Relaxed structures: HfZrO4

Films of HfZrO4 with (010) faces were cut to different thicknesses. Each has the bulk's composition, and bare surfaces. Indices refer to the conventional cell of the ordered crystal (Cmmm). On the tetragonal axes of the simpler crystal in which Zr and Hf aren't told apart, (010) is of the type {110}. The in-plane lattice was held at the bulk's, and all atoms relaxed.

The (010) surface of HfZrO4 (Cmmm), 3.5 Å film, relaxed in PBE (GPAW):
6
Lattice="3.2487 0 0 0 6.9023 0 0 0 15.6787" pbc="T T F"
O 1.624 0 6.551
Hf 0 0 7.839
O 0 2.204 7.839
Zr 1.624 3.451 7.839
O 0 4.698 7.839
O 1.624 0 9.128
